Relaxed structures: InGaAlN3

A uniaxial stress strained InGaAlN3 along [0001]. Positive strain is tensile. Indices refer to the conventional cell of the ordered crystal (P3m1). The atoms and the rest of the lattice relaxed, so that the only stress is the imposed one.

InGaAlN3 (P3m1), +1.2% uniaxial strain along [0001], relaxed in PBEsol (VASP):
{"group": "P3m1", "cell": {"a": 3.258, "c": 16.263}, "sites": [["Al", "1b", "1/3", "2/3", 0.0141], ["Al", "1b", "1/3", "2/3", 0.3262], ["Ga", "1a", 0, 0, 0.1695], ["Ga", "1a", 0, 0, 0.4819], ["In", "1a", 0, 0, 0.8431], ["In", "1b", "1/3", "2/3", 0.6552], ["N", "1a", 0, 0, 0.0491], ["N", "1a", 0, 0, 0.3612], ["N", "1a", 0, 0, 0.711], ["N", "1b", "1/3", "2/3", 0.2094], ["N", "1b", "1/3", "2/3", 0.5207], ["N", "1b", "1/3", "2/3", 0.8986]]}

InGaAlN3 (P3m1), +2.4% uniaxial strain along [0001], relaxed in PBEsol (VASP):
{"group": "P3m1", "cell": {"a": 3.25, "c": 16.456}, "sites": [["Al", "1b", "1/3", "2/3", 0.0137], ["Al", "1b", "1/3", "2/3", 0.3258], ["Ga", "1a", 0, 0, 0.1692], ["Ga", "1a", 0, 0, 0.4815], ["In", "1a", 0, 0, 0.8427], ["In", "1b", "1/3", "2/3", 0.6549], ["N", "1a", 0, 0, 0.0494], ["N", "1a", 0, 0, 0.3615], ["N", "1a", 0, 0, 0.7114], ["N", "1b", "1/3", "2/3", 0.2098], ["N", "1b", "1/3", "2/3", 0.521], ["N", "1b", "1/3", "2/3", 0.8989]]}

InGaAlN3 (P3m1), +3.6% uniaxial strain along [0001], relaxed in PBEsol (VASP):
{"group": "P3m1", "cell": {"a": 3.242, "c": 16.649}, "sites": [["Al", "1b", "1/3", "2/3", 0.0134], ["Al", "1b", "1/3", "2/3", 0.3255], ["Ga", "1a", 0, 0, 0.1689], ["Ga", "1a", 0, 0, 0.4812], ["In", "1a", 0, 0, 0.8424], ["In", "1b", "1/3", "2/3", 0.6546], ["N", "1a", 0, 0, 0.0497], ["N", "1a", 0, 0, 0.3618], ["N", "1a", 0, 0, 0.7117], ["N", "1b", "1/3", "2/3", 0.2101], ["N", "1b", "1/3", "2/3", 0.5213], ["N", "1b", "1/3", "2/3", 0.8993]]}

InGaAlN3 (P3m1), +3.6% uniaxial strain along [0001], other dimensions held, relaxed in PBEsol (VASP):
{"group": "P3m1", "cell": {"a": 3.268, "c": 16.649}, "sites": [["Al", "1b", "1/3", "2/3", 0.0135], ["Al", "1b", "1/3", "2/3", 0.3256], ["Ga", "1a", 0, 0, 0.169], ["Ga", "1a", 0, 0, 0.4815], ["In", "1a", 0, 0, 0.8428], ["In", "1b", "1/3", "2/3", 0.6551], ["N", "1a", 0, 0, 0.0494], ["N", "1a", 0, 0, 0.3616], ["N", "1a", 0, 0, 0.7115], ["N", "1b", "1/3", "2/3", 0.2099], ["N", "1b", "1/3", "2/3", 0.5212], ["N", "1b", "1/3", "2/3", 0.8989]]}
